Computed properties of LuNbO2 (R-3m)

LuNbO2 was built from ScNbO2 (R-3m; itself made from TiC by substitution) by replacing Sc by Lu.

VASP relaxed the cell in PBEsol, with PBE PAW potentials (O, Nb_sv, Lu_3), a 520 eV cutoff, Gaussian smearing of 0.1 eV. A copy was also relaxed with the machine-learned potential MACE-MPA-0.

Computing times, on virtual CPUs of a shared server
Method | k-points | One run
PBEsol (VASP) | 14×14×14 | 81 s on 2 CPUs
MACE-MPA-0 | n/a | under 1 s on 1 CPU
One run is the wall time to compute the 4-atom cell from scratch, at fixed geometry with those k-points, plus any analysis of its bands, orbitals and charges, which differs between methods.

A machine-learned potential finds that this structure, once disturbed, distorts and gains at least 132 meV per atom. The density of states is a broadened average over interpolated bands, and can be 20% or more from the value at the Fermi level itself. PBEsol (VASP): With the Lu_3 pseudopotential, Lu's bonds to O and F come out up to about 1% shorter than in all-electron runs with the same functional, and volumes up to 4% smaller. The Fermi velocity is from interpolated bands, which at times puts it 10 to 20% too low.

data_LuNbO2
_symmetry_space_group_name_H-M 'R-3m'
_symmetry_Int_Tables_number 166
_cell_length_a 3.225
_cell_length_b 3.225
_cell_length_c 15.293
_cell_angle_alpha 90
_cell_angle_beta 90
_cell_angle_gamma 120
loop_
_atom_site_label
_atom_site_fract_x
_atom_site_fract_y
_atom_site_fract_z
O1 0 0 0.2546
Lu1 0 0 0
Nb1 0 0 0.5

At 0 K, MACE-MPA-0 finds it unstable, with imaginary vibration in a supercell of 16 atoms (down to 117i cm⁻¹).

Property | PBEsol | MACE-MPA-0
Formation energy (eV/atom) | −2.296 | −2.310
Volume per atom (Å³) | 11.48 | 12.26
Bulk modulus (GPa) | n/a | 205
Density of states at E_F (states/eV per atom) | 0.40 | n/a
Mean Fermi velocity (10⁵ m/s) | 6.1 | n/a

It has no band gap in PBEsol, and the states at the Fermi level are mainly Nb d.